Relaxed structures from a DFT study of Ba on Mo's site in MoS2 (P63/mmc)

They can include metastable forms and reference structures, such as a clean host or a free molecule. Learned potentials proposed many of the starting structures, and made any amorphous part.

A periodic cell (BaMo17S36, charge -2, atomic moments summing to 1.7 μB), relaxed in r2SCAN+rVV10:
54
Lattice="9.5196 0 0 4.7598 8.2442 0 0 0 12.4361" pbc="T T T"
S 1.873 0.75 1.404
S 7.663 0.762 1.408
S 9.519 4.003 1.409
S 4.77 0.894 1.489
S 7.961 6.43 1.522
S 11.089 6.437 1.495
S 3.138 3.646 1.578
S 6.37 3.655 1.577
S 4.76 6.436 1.577
Mo 3.282 1.754 3.097
Mo 6.241 1.773 3.1
Mo 4.752 4.575 3.1
Mo 7.936 4.698 3.104
Mo 11.091 4.714 3.099
Mo 6.446 7.271 3.1
Mo 9.529 7.337 3.097
Mo 12.591 7.267 3.1
Ba 9.532 1.841 3.16
S 3.136 3.644 4.62
S 6.368 3.653 4.624
S 4.761 6.437 4.624
S 4.769 0.89 4.705
S 7.963 6.434 4.673
S 11.088 6.437 4.699
S 1.913 0.727 4.822
S 7.625 0.739 4.824
S 9.517 4.046 4.825
S 3.176 1.835 7.771
S 6.345 1.834 7.77
S 9.52 1.833 7.764
S 4.759 4.581 7.762
S 7.927 4.58 7.77
S 11.11 4.581 7.769
S 6.343 7.325 7.771
S 9.518 7.329 7.768
S 12.694 7.328 7.768
Mo 1.59 0.919 9.324
Mo 4.763 0.92 9.325
Mo 7.937 0.92 9.323
Mo 3.18 3.669 9.325
Mo 6.344 3.667 9.325
Mo 9.523 3.669 9.323
Mo 4.761 6.411 9.325
Mo 7.934 6.414 9.324
Mo 11.11 6.415 9.323
S 3.174 1.833 10.88
S 6.347 1.832 10.88
S 9.52 1.833 10.882
S 4.76 4.579 10.887
S 7.929 4.579 10.877
S 11.109 4.581 10.878
S 6.344 7.325 10.878
S 9.52 7.326 10.88
S 12.694 7.327 10.878

A periodic cell (BaMo17S36), relaxed in r2SCAN+rVV10:
54
Lattice="9.5196 0 0 4.7598 8.2442 0 0 0 12.4361" pbc="T T T"
S 2.184 0.575 1.347
S 7.359 0.596 1.33
S 9.519 4.349 1.345
S 4.765 0.885 1.58
S 3.091 3.617 1.643
S 6.358 3.645 1.626
S 4.744 6.421 1.627
S 7.989 6.446 1.591
S 11.082 6.438 1.598
Ba 9.539 1.842 2.217
Mo 7.925 4.695 3.125
Mo 6.441 7.258 3.122
Mo 3.288 1.752 3.209
Mo 6.245 1.779 3.182
Mo 4.731 4.553 3.173
Mo 11.089 4.707 3.197
Mo 9.527 7.335 3.207
Mo 12.598 7.274 3.173
S 1.659 0.865 4.61
S 7.896 0.898 4.604
S 9.51 3.748 4.62
S 3.127 3.641 4.723
S 6.374 3.662 4.687
S 4.768 6.428 4.685
S 4.781 0.901 4.82
S 7.939 6.414 4.767
S 11.104 6.431 4.804
S 4.759 4.579 7.746
S 3.167 1.826 7.756
S 6.351 1.827 7.756
S 9.519 1.831 7.771
S 7.939 4.575 7.756
S 11.098 4.576 7.756
S 6.346 7.335 7.757
S 9.522 7.33 7.755
S 12.692 7.335 7.756
Mo 1.59 0.918 9.323
Mo 4.764 0.919 9.308
Mo 7.936 0.918 9.322
Mo 3.179 3.667 9.301
Mo 6.346 3.667 9.302
Mo 9.522 3.668 9.323
Mo 4.763 6.411 9.302
Mo 7.936 6.414 9.306
Mo 11.11 6.414 9.307
S 3.182 1.839 10.859
S 6.339 1.839 10.86
S 9.519 1.832 10.89
S 4.759 4.578 10.862
S 7.919 4.583 10.859
S 11.119 4.583 10.858
S 6.344 7.314 10.86
S 9.52 7.325 10.864
S 12.696 7.316 10.859

A periodic cell (BaMo17S36, atomic moments summing to 1.7 μB), relaxed in r2SCAN+rVV10:
54
Lattice="9.5196 0 0 4.7598 8.2442 0 0 0 12.4361" pbc="T T T"
S 7.278 0.54 1.302
S 2.178 0.613 1.352
S 9.549 4.325 1.355
S 4.76 0.886 1.599
S 6.391 3.632 1.641
S 3.179 3.666 1.626
S 7.967 6.434 1.611
S 11.076 6.428 1.601
S 4.757 6.465 1.64
Ba 9.458 1.789 2.143
Mo 3.248 1.802 3.181
Mo 6.25 1.768 3.194
Mo 4.773 4.583 3.175
Mo 7.956 4.684 3.162
Mo 11.119 4.659 3.177
Mo 6.447 7.292 3.161
Mo 9.513 7.325 3.208
Mo 12.592 7.272 3.186
S 1.597 0.902 4.593
S 7.89 0.888 4.611
S 9.516 3.689 4.593
S 3.173 3.665 4.717
S 6.385 3.652 4.708
S 4.769 6.446 4.707
S 4.738 0.912 4.79
S 7.94 6.416 4.779
S 11.095 6.396 4.787
S 4.762 4.581 7.746
S 3.168 1.827 7.758
S 6.353 1.826 7.756
S 9.521 1.832 7.773
S 7.943 4.577 7.756
S 11.1 4.576 7.756
S 6.349 7.338 7.758
S 9.521 7.329 7.757
S 12.691 7.336 7.756
Mo 1.592 0.92 9.325
Mo 4.764 0.92 9.309
Mo 7.937 0.918 9.322
Mo 3.181 3.669 9.302
Mo 6.349 3.669 9.3
Mo 9.524 3.669 9.324
Mo 4.765 6.414 9.301
Mo 7.937 6.415 9.306
Mo 11.111 6.414 9.308
S 3.184 1.841 10.861
S 6.34 1.841 10.859
S 9.519 1.832 10.89
S 4.763 4.581 10.861
S 7.921 4.584 10.859
S 11.121 4.584 10.86
S 6.345 7.315 10.86
S 9.52 7.326 10.865
S 12.697 7.316 10.858

A periodic cell (BaMo17S36, charge +2), relaxed in r2SCAN+rVV10:
54
Lattice="9.5196 0 0 4.7598 8.2442 0 0 0 12.4361" pbc="T T T"
S 7.221 0.532 1.39
S 2.276 0.581 1.399
S 9.563 4.393 1.392
S 4.763 0.88 1.612
S 11.078 6.441 1.631
S 3.145 3.644 1.686
S 6.368 3.633 1.69
S 7.969 6.425 1.675
S 4.748 6.462 1.692
Ba 9.487 1.786 1.898
Mo 4.746 4.574 3.234
Mo 7.949 4.66 3.215
Mo 11.107 4.678 3.247
Mo 6.438 7.296 3.218
Mo 12.59 7.271 3.249
Mo 3.267 1.788 3.262
Mo 6.237 1.786 3.258
Mo 9.523 7.331 3.263
S 1.57 0.924 4.604
S 7.974 0.941 4.589
S 9.52 3.643 4.606
S 3.136 3.649 4.782
S 6.379 3.655 4.767
S 4.764 6.446 4.766
S 7.936 6.406 4.823
S 4.759 0.91 4.863
S 11.096 6.414 4.851
S 4.76 4.581 7.742
S 7.944 4.577 7.749
S 3.169 1.827 7.753
S 6.35 1.824 7.752
S 9.52 1.833 7.769
S 11.098 4.579 7.75
S 6.349 7.339 7.751
S 9.519 7.33 7.758
S 12.688 7.336 7.752
Mo 1.593 0.919 9.311
Mo 4.765 0.921 9.302
Mo 7.937 0.918 9.309
Mo 3.181 3.671 9.289
Mo 6.35 3.669 9.287
Mo 9.525 3.674 9.31
Mo 4.765 6.418 9.289
Mo 7.938 6.416 9.297
Mo 11.11 6.416 9.299
S 3.181 1.843 10.85
S 6.342 1.842 10.849
S 4.763 4.582 10.847
S 7.921 4.584 10.849
S 11.118 4.585 10.848
S 6.344 7.317 10.85
S 12.697 7.319 10.849
S 9.52 1.832 10.869
S 9.518 7.325 10.857

A periodic cell (BaMo17S36, charge -1, atomic moments summing to 2.5 μB), relaxed in r2SCAN+rVV10:
54
Lattice="9.5196 0 0 4.7598 8.2442 0 0 0 12.4361" pbc="T T T"
S 4.761 0.909 1.423
S 11.098 6.419 1.428
S 1.659 0.877 1.547
S 7.878 0.887 1.545
S 3.155 3.658 1.511
S 6.37 3.662 1.511
S 4.765 6.441 1.514
S 7.939 6.416 1.453
S 9.521 3.752 1.552
Mo 3.259 1.776 3.035
Mo 6.253 1.775 3.03
Mo 4.757 4.581 3.043
Mo 11.098 4.681 3.041
Mo 9.524 7.331 3.014
Mo 12.593 7.28 3.035
Mo 7.946 4.67 3.053
Mo 6.435 7.294 3.051
Ba 9.504 1.814 3.821
S 4.77 0.885 4.62
S 6.373 3.643 4.574
S 3.156 3.654 4.582
S 7.964 6.432 4.595
S 11.081 6.44 4.617
S 4.755 6.454 4.572
S 2.138 0.625 4.882
S 7.38 0.604 4.89
S 9.538 4.277 4.879
S 3.182 1.841 7.775
S 6.34 1.839 7.775
S 9.52 1.832 7.75
S 4.761 4.581 7.771
S 7.921 4.583 7.774
S 11.118 4.584 7.774
S 6.342 7.318 7.774
S 9.518 7.329 7.769
S 12.696 7.32 7.774
Mo 1.591 0.919 9.315
Mo 4.763 0.919 9.327
Mo 7.936 0.92 9.315
Mo 3.179 3.669 9.332
Mo 6.347 3.668 9.332
Mo 9.523 3.669 9.313
Mo 4.763 6.413 9.332
Mo 7.935 6.415 9.326
Mo 11.11 6.416 9.326
S 3.169 1.829 10.881
S 6.351 1.828 10.88
S 9.521 1.833 10.868
S 4.761 4.58 10.89
S 7.939 4.577 10.878
S 11.101 4.579 10.879
S 6.347 7.334 10.88
S 9.519 7.327 10.878
S 12.692 7.334 10.88

A periodic cell (BaMo17S36, charge +1, atomic moments summing to 0.8 μB), relaxed in r2SCAN+rVV10:
54
Lattice="9.5196 0 0 4.7598 8.2442 0 0 0 12.4361" pbc="T T T"
S 2.246 0.576 1.378
S 7.277 0.556 1.362
S 9.54 4.393 1.369
S 4.767 0.886 1.609
S 7.971 6.439 1.637
S 11.084 6.438 1.625
S 3.119 3.63 1.669
S 6.365 3.637 1.662
S 4.745 6.433 1.661
Ba 9.511 1.814 2.004
Mo 3.266 1.767 3.246
Mo 6.252 1.78 3.228
Mo 4.74 4.559 3.209
Mo 7.937 4.677 3.175
Mo 11.09 4.686 3.23
Mo 6.429 7.276 3.173
Mo 9.523 7.332 3.241
Mo 12.603 7.276 3.216
S 1.598 0.904 4.601
S 7.963 0.936 4.583
S 9.511 3.692 4.612
S 6.378 3.659 4.735
S 4.765 6.43 4.734
S 4.773 0.906 4.84
S 3.129 3.644 4.76
S 7.932 6.412 4.8
S 11.105 6.426 4.827
S 3.167 1.826 7.767
S 6.352 1.826 7.766
S 9.52 1.833 7.783
S 4.759 4.58 7.756
S 7.942 4.576 7.766
S 11.097 4.578 7.766
S 6.348 7.339 7.767
S 9.521 7.331 7.769
S 12.691 7.337 7.766
Mo 1.592 0.92 9.332
Mo 4.764 0.921 9.318
Mo 7.936 0.919 9.329
Mo 3.18 3.669 9.308
Mo 6.348 3.668 9.307
Mo 9.524 3.672 9.331
Mo 4.764 6.415 9.309
Mo 7.937 6.416 9.314
Mo 11.11 6.416 9.316
S 3.182 1.842 10.867
S 6.34 1.841 10.867
S 9.519 1.833 10.895
S 4.761 4.58 10.867
S 7.919 4.584 10.867
S 11.12 4.584 10.866
S 6.344 7.316 10.868
S 9.519 7.326 10.873
S 12.697 7.318 10.867

A periodic cell (BaMo17S36, charge -4), relaxed in r2SCAN+rVV10:
54
Lattice="9.5196 0 0 4.7598 8.2442 0 0 0 12.4361" pbc="T T T"
S 1.795 0.785 1.44
S 7.694 0.781 1.422
S 9.506 3.912 1.436
S 4.746 0.893 1.494
S 7.928 6.416 1.525
S 11.077 6.42 1.502
S 3.142 3.65 1.581
S 6.347 3.652 1.57
S 4.749 6.427 1.58
Mo 3.249 1.759 3.103
Mo 6.231 1.774 3.096
Mo 4.747 4.575 3.102
Mo 7.923 4.668 3.101
Mo 11.077 4.682 3.1
Mo 6.415 7.274 3.113
Mo 9.506 7.323 3.094
Mo 12.587 7.257 3.107
Ba 9.487 1.812 3.279
S 3.142 3.648 4.623
S 6.349 3.648 4.624
S 4.746 6.42 4.636
S 4.753 0.884 4.69
S 7.938 6.415 4.67
S 11.071 6.421 4.686
S 1.916 0.719 4.875
S 7.569 0.706 4.888
S 9.511 4.051 4.866
S 3.177 1.835 7.77
S 6.346 1.835 7.769
S 9.521 1.833 7.763
S 4.762 4.583 7.759
S 7.925 4.582 7.77
S 11.114 4.583 7.769
S 6.341 7.324 7.768
S 9.521 7.331 7.764
S 12.697 7.33 7.763
Mo 1.59 0.915 9.325
Mo 4.763 0.918 9.328
Mo 7.938 0.918 9.325
Mo 3.183 3.669 9.33
Mo 6.343 3.666 9.329
Mo 9.524 3.67 9.324
Mo 4.76 6.411 9.331
Mo 7.933 6.419 9.326
Mo 11.112 6.417 9.326
S 3.174 1.831 10.889
S 6.351 1.83 10.89
S 9.522 1.833 10.886
S 4.763 4.581 10.9
S 7.93 4.58 10.883
S 11.108 4.582 10.883
S 6.343 7.326 10.888
S 9.521 7.328 10.888
S 12.694 7.329 10.887

A periodic cell (BaMo17S36, charge -3, atomic moments summing to 0.9 μB), relaxed in r2SCAN+rVV10:
54
Lattice="9.5196 0 0 4.7598 8.2442 0 0 0 12.4361" pbc="T T T"
S 1.873 0.754 1.39
S 7.69 0.778 1.399
S 9.521 4.004 1.389
S 4.783 0.891 1.48
S 7.949 6.428 1.537
S 11.096 6.453 1.49
S 3.121 3.636 1.582
S 6.359 3.659 1.577
S 4.76 6.422 1.58
Mo 3.292 1.735 3.099
Mo 6.243 1.778 3.098
Mo 4.739 4.565 3.1
Mo 7.932 4.676 3.1
Mo 11.078 4.729 3.098
Mo 6.421 7.278 3.104
Mo 9.534 7.341 3.098
Mo 12.603 7.267 3.103
Ba 9.546 1.852 3.152
S 3.118 3.635 4.617
S 6.36 3.658 4.621
S 4.759 6.42 4.627
S 4.784 0.888 4.714
S 7.952 6.428 4.66
S 11.094 6.45 4.706
S 1.908 0.733 4.841
S 7.655 0.755 4.832
S 9.52 4.044 4.84
S 3.176 1.834 7.769
S 6.346 1.832 7.768
S 9.521 1.834 7.763
S 4.76 4.581 7.758
S 7.926 4.579 7.769
S 11.11 4.582 7.768
S 6.341 7.325 7.77
S 9.517 7.328 7.766
S 12.695 7.33 7.764
Mo 1.59 0.918 9.323
Mo 4.763 0.917 9.325
Mo 7.938 0.92 9.323
Mo 3.181 3.669 9.325
Mo 6.342 3.666 9.325
Mo 9.522 3.669 9.323
Mo 4.759 6.41 9.325
Mo 7.933 6.414 9.324
Mo 11.109 6.417 9.323
S 3.174 1.832 10.882
S 6.349 1.831 10.884
S 9.521 1.833 10.884
S 4.761 4.58 10.891
S 7.928 4.578 10.877
S 11.109 4.582 10.878
S 6.341 7.325 10.88
S 9.518 7.326 10.882
S 12.694 7.328 10.88

A periodic cell (BaMo17S36, charge -1, atomic moments summing to 0.9 μB), relaxed in r2SCAN+rVV10:
54
Lattice="9.5196 0 0 4.7598 8.2442 0 0 0 12.4361" pbc="T T T"
S 1.808 0.712 1.417
S 7.61 0.727 1.421
S 9.456 3.953 1.431
S 4.71 0.864 1.479
S 7.923 6.401 1.486
S 11.037 6.39 1.485
S 3.103 3.622 1.557
S 6.329 3.618 1.561
S 4.711 6.413 1.561
Mo 3.222 1.729 3.077
Mo 6.189 1.741 3.084
Mo 4.718 4.55 3.085
Mo 7.886 4.695 3.094
Mo 11.043 4.666 3.081
Mo 6.425 7.222 3.087
Mo 12.541 7.234 3.084
Mo 9.473 7.298 3.078
Ba 9.477 1.796 3.215
S 3.098 3.616 4.606
S 6.325 3.613 4.613
S 4.711 6.415 4.609
S 4.706 0.86 4.678
S 7.928 6.409 4.678
S 11.034 6.389 4.673
S 1.886 0.666 4.797
S 7.534 0.684 4.809
S 9.453 4.036 4.796
S 3.176 1.836 7.764
S 6.343 1.836 7.764
S 9.52 1.833 7.756
S 4.759 4.581 7.757
S 7.926 4.582 7.764
S 11.109 4.582 7.762
S 6.344 7.325 7.766
S 9.52 7.331 7.761
S 12.694 7.327 7.763
Mo 1.59 0.92 9.316
Mo 4.763 0.921 9.317
Mo 7.936 0.92 9.315
Mo 3.178 3.669 9.317
Mo 6.345 3.669 9.318
Mo 9.522 3.669 9.313
Mo 4.761 6.412 9.317
Mo 7.935 6.416 9.316
Mo 11.11 6.416 9.316
S 3.173 1.833 10.871
S 6.346 1.833 10.871
S 9.519 1.834 10.872
S 4.759 4.58 10.877
S 7.931 4.58 10.867
S 11.107 4.581 10.869
S 6.344 7.326 10.869
S 9.521 7.329 10.871
S 12.693 7.328 10.87

A periodic cell (BaMo37S76, charge -2, atomic moments summing to 1.6 μB), relaxed in r2SCAN+rVV10:
114
Lattice="-11.1062 -8.2442 0 1.5866 -13.7404 0 -3.1732 -5.4962 12.4361" pbc="T T T"
S -9.535 -17.881 1.438
S -1.695 -15.657 1.537
S -4.815 -15.631 1.535
S -7.929 -15.425 1.528
S -0.309 -13.015 1.475
S -3.278 -12.889 1.533
S -6.336 -12.825 1.524
S -9.535 -12.744 1.533
S -7.821 -10.151 1.534
S -4.681 -10.1 1.533
S -9.175 -7.539 1.458
S -6.21 -7.392 1.531
S -3.121 -7.341 1.54
S -0.025 -7.167 1.532
S -4.813 -4.621 1.539
S -1.614 -4.521 1.54
S -6.436 -18.376 1.597
S -1.512 -10.113 1.595
S -11.111 -10.019 1.587
Mo -6.174 -20.275 3.108
Mo -4.813 -17.448 3.103
Mo -7.949 -17.185 3.109
Mo -0.147 -14.76 3.111
Mo -3.258 -14.72 3.102
Mo -6.341 -14.62 3.099
Mo -9.53 -14.535 3.101
Mo -1.734 -12.013 3.109
Mo -11.125 -11.857 3.103
Mo -7.892 -11.93 3.098
Mo -4.78 -11.927 3.099
Mo -9.369 -9.273 3.111
Mo -6.243 -9.212 3.101
Mo -3.116 -9.176 3.103
Mo -0.009 -8.937 3.111
Mo -4.7 -6.447 3.1
Mo -1.598 -6.329 3.1
Mo -3.248 -3.702 3.1
Ba -9.487 -20.097 3.184
S -6.434 -18.376 4.618
S -1.517 -10.111 4.622
S -11.111 -10.026 4.63
S -3.224 -18.363 4.663
S -1.703 -15.667 4.67
S -4.817 -15.629 4.668
S -11.136 -15.398 4.674
S -7.925 -15.413 4.676
S -3.289 -12.892 4.672
S -6.336 -12.825 4.672
S -9.532 -12.744 4.667
S -7.811 -10.162 4.67
S -4.682 -10.103 4.668
S -6.2 -7.395 4.674
S -3.12 -7.339 4.662
S -1.616 -4.522 4.662
S -7.542 -21.31 4.792
S -9.536 -17.823 4.813
S -0.355 -13.044 4.777
S -11.109 -22.909 7.77
S -9.519 -20.152 7.751
S -6.338 -20.147 7.767
S -11.114 -17.398 7.767
S -7.924 -17.401 7.766
S -4.754 -17.407 7.774
S -1.586 -17.406 7.785
S -9.52 -14.653 7.771
S -6.343 -14.655 7.77
S -3.17 -14.659 7.773
S -12.694 -14.649 7.777
S -11.11 -11.91 7.775
S -7.934 -11.91 7.771
S -4.76 -11.907 7.77
S -1.592 -11.905 7.765
S -9.521 -9.167 7.765
S -6.345 -9.158 7.768
S -3.173 -9.157 7.768
S -4.756 -6.407 7.777
Mo -9.519 -23.817 9.327
Mo -11.106 -21.068 9.314
Mo -7.931 -21.069 9.313
Mo -12.694 -18.32 9.325
Mo -9.519 -18.319 9.312
Mo -6.344 -18.32 9.328
Mo -3.173 -18.321 9.34
Mo -11.106 -15.571 9.327
Mo -7.931 -15.571 9.324
Mo -4.759 -15.573 9.327
Mo -1.586 -15.572 9.336
Mo -12.692 -12.824 9.34
Mo -9.519 -12.823 9.329
Mo -6.345 -12.824 9.326
Mo -3.173 -12.824 9.325
Mo -7.933 -10.076 9.323
Mo -4.759 -10.075 9.325
Mo -6.345 -7.328 9.327
Mo -3.172 -7.329 9.329
S -11.1 -22.892 10.881
S -7.933 -22.897 10.878
S -12.689 -20.153 10.877
S -9.518 -20.151 10.866
S -6.35 -20.155 10.879
S -11.103 -17.408 10.876
S -7.937 -17.405 10.876
S -4.764 -17.401 10.889
S -1.586 -17.402 10.901
S -12.691 -14.662 10.889
S -9.517 -14.657 10.883
S -6.345 -14.656 10.883
S -3.178 -14.651 10.885
S -11.1 -11.904 10.889
S -7.93 -11.906 10.881
S -4.759 -11.906 10.881
S -6.348 -9.161 10.88
S -3.173 -9.161 10.884
S -4.76 -6.418 10.889

A periodic cell (BaMo37S76), relaxed in r2SCAN+rVV10:
114
Lattice="-11.1062 -8.2442 0 1.5866 -13.7404 0 -3.1732 -5.4962 12.4361" pbc="T T T"
S -9.554 -17.502 1.304
S -0.588 -13.166 1.317
S -8.829 -7.761 1.304
S -6.446 -18.38 1.62
S -1.73 -15.697 1.613
S -4.814 -15.621 1.642
S -7.89 -15.358 1.63
S -3.341 -12.887 1.619
S -7.75 -10.246 1.626
S -11.099 -10.061 1.577
S -4.693 -10.111 1.638
S -1.567 -10.064 1.575
S -6.131 -7.396 1.621
S -0.064 -7.071 1.62
S -4.795 -4.614 1.649
S -1.625 -4.526 1.647
S -6.329 -12.833 1.668
S -9.517 -12.748 1.651
S -3.125 -7.309 1.656
Ba -9.43 -20.101 2.046
Mo -7.966 -17.183 3.137
Mo -0.129 -14.733 3.091
Mo -1.709 -11.978 3.091
Mo -9.362 -9.281 3.071
Mo -0.027 -8.953 3.067
Mo -7.754 -6.552 3.133
Mo -4.812 -17.447 3.188
Mo -3.247 -14.709 3.196
Mo -6.32 -14.628 3.239
Mo -9.527 -14.542 3.208
Mo -11.127 -11.851 3.184
Mo -7.892 -11.941 3.242
Mo -4.775 -11.917 3.231
Mo -6.24 -9.212 3.205
Mo -3.123 -9.171 3.181
Mo -4.699 -6.426 3.225
Mo -1.598 -6.322 3.227
Mo -3.232 -3.69 3.218
S -0.014 -12.833 4.445
S -7.827 -21.117 4.499
S -9.516 -18.203 4.5
S -1.489 -10.106 4.64
S -11.096 -9.97 4.645
S -6.459 -18.388 4.655
S -1.628 -15.591 4.74
S -11.112 -15.501 4.745
S -3.189 -12.856 4.745
S -3.227 -18.334 4.775
S -4.784 -15.643 4.779
S -7.942 -15.48 4.771
S -6.324 -12.826 4.817
S -9.557 -12.748 4.781
S -7.875 -10.092 4.753
S -4.673 -10.084 4.779
S -6.255 -7.375 4.764
S -3.126 -7.348 4.774
S -1.597 -4.507 4.779
S -11.112 -22.898 7.784
S -9.518 -20.15 7.776
S -6.345 -20.154 7.783
S -11.104 -17.402 7.782
S -7.935 -17.401 7.782
S -4.758 -17.41 7.794
S -1.587 -17.404 7.815
S -9.519 -14.654 7.792
S -6.348 -14.654 7.791
S -3.168 -14.656 7.792
S -12.691 -14.65 7.795
S -11.109 -11.911 7.794
S -7.932 -11.908 7.793
S -4.759 -11.906 7.792
S -1.585 -11.908 7.781
S -9.515 -9.156 7.78
S -6.346 -9.159 7.791
S -3.171 -9.161 7.787
S -4.76 -6.406 7.796
Mo -9.515 -23.811 9.334
Mo -11.103 -21.063 9.337
Mo -7.933 -21.067 9.338
Mo -12.69 -18.321 9.34
Mo -9.519 -18.32 9.337
Mo -6.351 -18.321 9.341
Mo -11.104 -15.574 9.345
Mo -7.933 -15.572 9.346
Mo -4.763 -15.57 9.34
Mo -9.517 -12.823 9.348
Mo -6.345 -12.822 9.347
Mo -3.172 -12.819 9.344
Mo -7.933 -10.075 9.344
Mo -4.759 -10.075 9.345
Mo -6.349 -7.329 9.345
Mo -3.173 -7.332 9.341
Mo -3.178 -18.322 9.363
Mo -1.585 -15.564 9.358
Mo -12.687 -12.825 9.362
S -11.089 -22.889 10.892
S -7.933 -22.896 10.898
S -6.35 -20.152 10.9
S -12.688 -20.15 10.899
S -9.516 -20.149 10.894
S -11.103 -17.41 10.896
S -7.937 -17.405 10.897
S -4.776 -17.396 10.897
S -1.586 -17.401 10.926
S -12.693 -14.673 10.899
S -9.518 -14.657 10.905
S -6.347 -14.655 10.903
S -3.186 -14.648 10.896
S -11.092 -11.893 10.897
S -7.93 -11.905 10.903
S -4.759 -11.904 10.902
S -6.348 -9.161 10.902
S -3.17 -9.163 10.9
S -4.759 -6.428 10.899

A periodic cell (BaMo37S76, charge -1, atomic moments summing to 0.9 μB), relaxed in r2SCAN+rVV10:
114
Lattice="-11.1062 -8.2442 0 1.5866 -13.7404 0 -3.1732 -5.4962 12.4361" pbc="T T T"
S -6.355 -12.82 1.42
S -4.811 -15.639 1.455
S -1.666 -15.622 1.478
S -7.948 -15.512 1.484
S -3.237 -12.873 1.473
S -9.557 -12.747 1.46
S -7.865 -10.093 1.476
S -4.675 -10.076 1.458
S -6.279 -7.361 1.489
S -3.11 -7.358 1.462
S 0.002 -7.243 1.483
S -4.809 -4.62 1.459
S -1.584 -4.52 1.462
S -6.43 -18.375 1.589
S -1.484 -10.131 1.59
S -11.115 -9.96 1.589
S -7.824 -21.123 1.7
S -9.521 -18.194 1.7
S -0.139 -12.909 1.678
Mo -3.272 -14.721 3.029
Mo -6.343 -14.614 3.003
Mo -9.527 -14.546 3.035
Mo -7.91 -11.925 3.004
Mo -4.802 -11.916 3
Mo -6.248 -9.204 3.033
Mo -4.686 -6.449 3.014
Mo -1.585 -6.34 3.018
Mo -3.236 -3.711 3.012
Mo -6.178 -20.233 3.141
Mo -4.797 -17.446 3.051
Mo -7.921 -17.225 3.14
Mo -0.19 -14.764 3.129
Mo -1.767 -12.013 3.128
Mo -11.12 -11.846 3.051
Mo -9.348 -9.239 3.123
Mo -3.109 -9.175 3.051
Mo 0.015 -8.963 3.126
Ba -9.556 -20.175 3.96
S -3.194 -18.376 4.584
S -6.359 -18.334 4.641
S -1.766 -15.73 4.614
S -4.827 -15.61 4.591
S -11.142 -15.362 4.622
S -7.896 -15.364 4.611
S -3.388 -12.899 4.608
S -6.353 -12.818 4.574
S -9.526 -12.743 4.595
S -7.776 -10.197 4.613
S -4.689 -10.108 4.591
S -1.533 -10.104 4.63
S -11.116 -10.012 4.628
S -6.132 -7.396 4.615
S -3.11 -7.328 4.589
S -1.615 -4.53 4.585
S -7.316 -21.396 4.907
S -9.503 -17.623 4.907
S -0.653 -13.204 4.911
S -9.52 -20.153 7.719
S -7.914 -17.395 7.75
S -9.519 -14.653 7.748
S -7.932 -11.911 7.749
S -4.759 -11.905 7.75
S -6.344 -9.157 7.746
S -11.106 -22.919 7.758
S -6.329 -20.141 7.752
S -11.12 -17.393 7.75
S -4.751 -17.403 7.756
S -1.586 -17.407 7.763
S -6.338 -14.654 7.751
S -3.17 -14.658 7.754
S -12.695 -14.648 7.757
S -11.11 -11.909 7.755
S -1.599 -11.898 7.753
S -9.523 -9.177 7.75
S -3.173 -9.152 7.751
S -4.753 -6.406 7.758
Mo -9.519 -23.82 9.316
Mo -11.109 -21.07 9.29
Mo -7.928 -21.07 9.286
Mo -12.696 -18.316 9.31
Mo -9.518 -18.314 9.285
Mo -6.34 -18.316 9.312
Mo -3.171 -18.319 9.319
Mo -11.106 -15.567 9.307
Mo -7.929 -15.567 9.304
Mo -4.756 -15.571 9.312
Mo -1.587 -15.573 9.317
Mo -12.692 -12.822 9.319
Mo -9.519 -12.823 9.308
Mo -6.344 -12.822 9.305
Mo -3.174 -12.823 9.307
Mo -7.931 -10.077 9.303
Mo -4.759 -10.073 9.305
Mo -6.342 -7.327 9.307
Mo -3.171 -7.324 9.314
S -9.517 -20.151 10.833
S -11.106 -22.892 10.866
S -7.929 -22.894 10.856
S -12.687 -20.154 10.858
S -6.351 -20.156 10.856
S -11.098 -17.405 10.854
S -7.938 -17.403 10.854
S -4.759 -17.402 10.873
S -1.585 -17.402 10.881
S -12.689 -14.655 10.872
S -9.516 -14.655 10.861
S -6.344 -14.653 10.862
S -3.171 -14.652 10.871
S -11.102 -11.91 10.873
S -7.93 -11.907 10.86
S -4.759 -11.905 10.861
S -6.347 -9.161 10.86
S -3.175 -9.157 10.866
S -4.761 -6.413 10.872
